Relaxed structures: NbVCu2Ge4

In NbVCu2Ge4, one V atom in 4 was replaced by Mo or Ta. All runs used one cell of 32 atoms, in which the atoms and the lattice relaxed.

NbVCu2Ge4 (P4mm), relaxed in r2SCAN:
{"group": "P4mm", "cell": {"a": 3.638, "c": 8.79}, "sites": [["Cu", "2c", 0, 0.5, 0.2811], ["Ge", "1a", 0, 0, 0.4674], ["Ge", "1b", 0.5, 0.5, 0.0924], ["Ge", "2c", 0, 0.5, 0.7658], ["Nb", "1a", 0, 0, 0.9989], ["V", "1b", 0.5, 0.5, 0.5473]]}

NbVCu2Ge4 (P4mm), relaxed in HSE06:
{"group": "P4mm", "cell": {"a": 3.631, "c": 8.78}, "sites": [["Cu", "2c", 0, 0.5, 0.2809], ["Ge", "1a", 0, 0, 0.4713], ["Ge", "1b", 0.5, 0.5, 0.0886], ["Ge", "2c", 0, 0.5, 0.766], ["Nb", "1a", 0, 0, 0.9974], ["V", "1b", 0.5, 0.5, 0.5487]]}

Mo substituting for V in NbVCu2Ge4 (P4mm), 1 in 4, relaxed in r2SCAN:
{"group": "I4mm", "cell": {"a": 7.285, "c": 17.614}, "sites": [["Cu", "8d", 0, 0.25, 0.1101], ["Cu", "8d", 0, 0.2502, 0.6099], ["Ge", "2a", 0, 0, 0.2042], ["Ge", "2a", 0, 0, 0.7046], ["Ge", "4b", 0, 0.5, 0.2041], ["Ge", "8c", 0.2482, 0.2482, 0.0169], ["Ge", "8d", 0, 0.2494, 0.8672], ["Ge", "8d", 0, 0.2525, 0.3654], ["Mo", "2a", 0, 0, 0.4755], ["Nb", "8c", 0.2497, 0.2497, 0.7503], ["V", "2a", 0, 0, 0.9759], ["V", "4b", 0, 0.5, 0.4762]]}

Mo substituting for V in NbVCu2Ge4 (P4mm), 1 in 4, relaxed in PBEsol:
{"group": "I4mm", "cell": {"a": 7.256, "c": 17.44}, "sites": [["Cu", "8d", 0, 0.2501, 0.1102], ["Cu", "8d", 0, 0.2503, 0.6099], ["Ge", "2a", 0, 0, 0.2051], ["Ge", "2a", 0, 0, 0.7053], ["Ge", "4b", 0, 0.5, 0.205], ["Ge", "8c", 0.248, 0.248, 0.016], ["Ge", "8d", 0, 0.2494, 0.8671], ["Ge", "8d", 0, 0.2524, 0.3654], ["Mo", "2a", 0, 0, 0.4762], ["Nb", "8c", 0.2499, 0.2499, 0.7497], ["V", "2a", 0, 0, 0.9765], ["V", "4b", 0, 0.5, 0.4766]]}

Mo substituting for V in NbVCu2Ge4 (P4mm), 1 in 4, relaxed in HSE06:
{"group": "I4mm", "cell": {"a": 7.277, "c": 17.577}, "sites": [["Cu", "8d", 0, 0.2498, 0.1102], ["Cu", "8d", 0, 0.2503, 0.61], ["Ge", "2a", 0, 0, 0.2064], ["Ge", "2a", 0, 0, 0.7069], ["Ge", "4b", 0, 0.5, 0.2061], ["Ge", "8c", 0.248, 0.248, 0.0149], ["Ge", "8d", 0, 0.2494, 0.867], ["Ge", "8d", 0, 0.2525, 0.3654], ["Mo", "2a", 0, 0, 0.4749], ["Nb", "8c", 0.2497, 0.2497, 0.7509], ["V", "2a", 0, 0, 0.9751], ["V", "4b", 0, 0.5, 0.4753]]}

Ta substituting for V in NbVCu2Ge4 (P4mm), 1 in 4, relaxed in r2SCAN:
{"group": "I4mm", "cell": {"a": 7.295, "c": 17.668}, "sites": [["Cu", "8d", 0, 0.2493, 0.1107], ["Cu", "8d", 0, 0.251, 0.6097], ["Ge", "2a", 0, 0, 0.2049], ["Ge", "2a", 0, 0, 0.7032], ["Ge", "4b", 0, 0.5, 0.2036], ["Ge", "8c", 0.2462, 0.2462, 0.0174], ["Ge", "8d", 0, 0.2496, 0.8668], ["Ge", "8d", 0, 0.2525, 0.3651], ["Nb", "8c", 0.2492, 0.2492, 0.7501], ["Ta", "2a", 0, 0, 0.4783], ["V", "2a", 0, 0, 0.9757], ["V", "4b", 0, 0.5, 0.4757]]}

Ta substituting for V in NbVCu2Ge4 (P4mm), 1 in 4, relaxed in PBEsol:
{"group": "I4mm", "cell": {"a": 7.268, "c": 17.494}, "sites": [["Cu", "8d", 0, 0.2494, 0.1108], ["Cu", "8d", 0, 0.2511, 0.6098], ["Ge", "2a", 0, 0, 0.2058], ["Ge", "2a", 0, 0, 0.704], ["Ge", "4b", 0, 0.5, 0.2045], ["Ge", "8c", 0.2458, 0.2458, 0.0165], ["Ge", "8d", 0, 0.2495, 0.8667], ["Ge", "8d", 0, 0.2524, 0.3651], ["Nb", "8c", 0.2494, 0.2494, 0.7495], ["Ta", "2a", 0, 0, 0.479], ["V", "2a", 0, 0, 0.9762], ["V", "4b", 0, 0.5, 0.4762]]}
